Ag3In2Sn (P4/mmm)

The starting structure is that of In (I4/mmm), with 1/2 of the In replaced by Ag and 1/6 of the In replaced by Sn in one ordered arrangement.

Method
The geometry is from r2SCAN (VASP, 450 eV cutoff) under symmetry constraints. Values from PBEsol (VASP) and the machine-learned potential MACE-MPA-0 follow a separate relaxation.

Computing times, on virtual CPUs of a shared Intel Xeon server
Method | k-points | One run
r2SCAN (VASP) | 13×13×3 | not given
r2SCAN (GPAW) | 13×13×3 | 2.1 min on 8 CPUs
PBEsol (VASP) | 13×13×3 | not given
LAK (VASP) | 13×13×3 | not given
MACE-MPA-0 | n/a | under 1 s on 1 CPU
One run is the wall time to compute the 6-atom cell from scratch, at fixed geometry with those k-points, plus any analysis of its bands, orbitals and charges, which differs between methods.

The density of states is a broadened average over interpolated bands, and can be 20% or more from the value at the Fermi level itself.

Structure
The crystal is tetragonal (P4/mmm). Its primitive cell in extended XYZ format, in Å:
6
Lattice="3.1146 0 0 0 0 -3.1146 0 12.9227 0" pbc="T T T"
Ag 1.557 6.461 -1.557
Ag 1.557 2.263 -1.557
Ag 1.557 10.66 -1.557
In 0 8.57 0
In 0 4.352 0
Sn 0 0 0

Properties
Formation energy (eV/atom): r2SCAN gives 0.062, PBEsol gives 0.018, MACE-MPA-0 gives 0.022
Volume per atom (Å³): r2SCAN gives 20.89, PBEsol gives 20.17, MACE-MPA-0 gives 21.69
Bulk modulus (GPa): MACE-MPA-0 gives 54
Density of states at E_F (states/eV per atom): r2SCAN gives 0.35, PBEsol gives 0.38
Highest phonon at Γ (cm⁻¹): PBEsol gives 126, MACE-MPA-0 gives 103

It has no band gap in r2SCAN.

Stability
At 0 K, local-orbital LDA in the program CP2K finds no imaginary vibration at the zone centre, though MACE-MPA-0 finds a vibration that is very soft or unstable. In r2SCAN it is unstable against its elements.